Relaxed structures: TiSi2O6

In TiSi2O6, every Ti atom was replaced by Zr or Hf. Each began in the structure of TiSi2O6, and the atoms and the lattice relaxed within its symmetry.

ZrSi2O6 (C2), relaxed in r2SCAN (VASP):
{"group": "C2", "cell": {"a": 9.898, "b": 4.854, "c": 5.766, "beta": 92.33}, "sites": [["O", "4c", 0.104, 0.3208, 0.2127], ["O", "4c", 0.1307, 0.7685, 0.822], ["O", "4c", 0.232, 0.9037, 0.4166], ["Si", "4c", 0.2433, 0.2273, 0.3447], ["Zr", "2a", 0, 0.5594, 0]]}

ZrSi2O6 (C2), relaxed in LDA (GPAW):
{"group": "C2", "cell": {"a": 9.797, "b": 4.777, "c": 5.674, "beta": 93.01}, "sites": [["O", "4c", 0.0994, 0.325, 0.2143], ["O", "4c", 0.1321, 0.7755, 0.8261], ["O", "4c", 0.2304, 0.8905, 0.4059], ["Si", "4c", 0.2421, 0.2241, 0.3433], ["Zr", "2a", 0, 0.5697, 0]]}

HfSi2O6 (C2), relaxed in r2SCAN (VASP):
{"group": "C2", "cell": {"a": 9.809, "b": 4.863, "c": 5.747, "beta": 92.26}, "sites": [["Hf", "2a", 0, 0.5567, 0], ["O", "4c", 0.104, 0.3222, 0.2105], ["O", "4c", 0.1287, 0.7658, 0.8228], ["O", "4c", 0.2312, 0.9057, 0.4176], ["Si", "4c", 0.2438, 0.228, 0.3441]]}

HfSi2O6 (C2), relaxed in LDA (GPAW):
{"group": "C2", "cell": {"a": 9.747, "b": 4.781, "c": 5.67, "beta": 92.58}, "sites": [["Hf", "2a", 0, 0.5675, 0], ["O", "4c", 0.0973, 0.3233, 0.2172], ["O", "4c", 0.1331, 0.7773, 0.829], ["O", "4c", 0.2307, 0.8912, 0.4065], ["Si", "4c", 0.2412, 0.2245, 0.3433]]}

HfSi2O6 (C2), held on the lattice of TiSi2O6, relaxed in r2SCAN (VASP):
{"group": "C2", "cell": {"a": 9.318, "b": 4.913, "c": 5.636, "beta": 91.03}, "sites": [["Hf", "2a", 0, 0.5574, 0], ["O", "4c", 0.079, 0.3207, 0.2416], ["O", "4c", 0.1469, 0.7718, 0.8505], ["O", "4c", 0.2263, 0.9036, 0.4172], ["Si", "4c", 0.2322, 0.2252, 0.3474]]}

HfSi2O6 (C2), held on the lattice of TiSi2O6, relaxed in PBEsol (ABINIT):
{"group": "C2", "cell": {"a": 9.382, "b": 4.961, "c": 5.68, "beta": 91.33}, "sites": [["Hf", "2a", 0, 0.5539, 0], ["O", "4c", 0.0836, 0.3209, 0.2353], ["O", "4c", 0.1426, 0.7663, 0.8458], ["O", "4c", 0.2261, 0.9089, 0.4201], ["Si", "4c", 0.235, 0.227, 0.3474]]}

HfSi2O6 (C2), held on the lattice of TiSi2O6, relaxed in LDA (GPAW):
{"group": "C2", "cell": {"a": 9.244, "b": 4.835, "c": 5.562, "beta": 91.28}, "sites": [["Hf", "2a", 0, 0.566, 0], ["O", "4c", 0.0732, 0.3223, 0.247], ["O", "4c", 0.1505, 0.7818, 0.8558], ["O", "4c", 0.225, 0.8908, 0.4072], ["Si", "4c", 0.2298, 0.2221, 0.3466]]}
